Relaxed structures: GeCu2O4

In GeCu2O4, one Ge atom in 4 was replaced by Mo, W or Ir. All runs used one cell of 28 atoms, in which the atoms and the lattice relaxed.

Mo substituting for Ge in GeCu2O4 (Fddd), 1 in 4, spin-polarized, relaxed in r2SCAN:
{"group": "C222", "cell": {"a": 7.944, "b": 9.903, "c": 7.951}, "sites": [["Cu", "8l", 0.1197, 0.1229, 0.3722], ["Cu", "8l", 0.1277, 0.3697, 0.1183], ["Ge", "2a", 0, 0, 0], ["Ge", "4k", 0.25, 0.25, 0.748], ["Mo", "2c", 0, 0.5, 0.5], ["O", "8l", 0.1173, 0.3517, 0.8747], ["O", "8l", 0.1248, 0.1459, 0.6167], ["O", "8l", 0.1302, 0.1028, 0.1288], ["O", "8l", 0.1318, 0.3966, 0.3671]]}

Mo substituting for Ge in GeCu2O4 (Fddd), 1 in 4, spin-polarized, relaxed in PBEsol:
{"group": "C222", "cell": {"a": 7.926, "b": 10.054, "c": 7.923}, "sites": [["Cu", "8l", 0.1198, 0.1231, 0.3721], ["Cu", "8l", 0.1278, 0.3695, 0.119], ["Ge", "2a", 0, 0, 0], ["Ge", "4k", 0.25, 0.25, 0.7478], ["Mo", "2c", 0, 0.5, 0.5], ["O", "8l", 0.116, 0.3505, 0.8759], ["O", "8l", 0.1232, 0.147, 0.6151], ["O", "8l", 0.1316, 0.1014, 0.1305], ["O", "8l", 0.1325, 0.3988, 0.3665]]}

W substituting for Ge in GeCu2O4 (Fddd), 1 in 4, spin-polarized, relaxed in r2SCAN:
{"group": "C222", "cell": {"a": 7.958, "b": 9.905, "c": 7.972}, "sites": [["Cu", "8l", 0.1178, 0.1221, 0.371], ["Cu", "8l", 0.1286, 0.369, 0.1165], ["Ge", "2a", 0, 0, 0], ["Ge", "4k", 0.25, 0.25, 0.7474], ["O", "8l", 0.1171, 0.3519, 0.8729], ["O", "8l", 0.1261, 0.1451, 0.6159], ["O", "8l", 0.1296, 0.1032, 0.1282], ["O", "8l", 0.1305, 0.3965, 0.3683], ["W", "2c", 0, 0.5, 0.5]]}

W substituting for Ge in GeCu2O4 (Fddd), 1 in 4, spin-polarized, relaxed in PBEsol:
{"group": "C222", "cell": {"a": 7.938, "b": 10.058, "c": 7.94}, "sites": [["Cu", "8l", 0.1183, 0.1226, 0.3708], ["Cu", "8l", 0.1288, 0.3687, 0.1173], ["Ge", "2a", 0, 0, 0], ["Ge", "4k", 0.25, 0.25, 0.7472], ["O", "8l", 0.1157, 0.3505, 0.8744], ["O", "8l", 0.1243, 0.1463, 0.6143], ["O", "8l", 0.1311, 0.1019, 0.1298], ["O", "8l", 0.1315, 0.3981, 0.3673], ["W", "2c", 0, 0.5, 0.5]]}
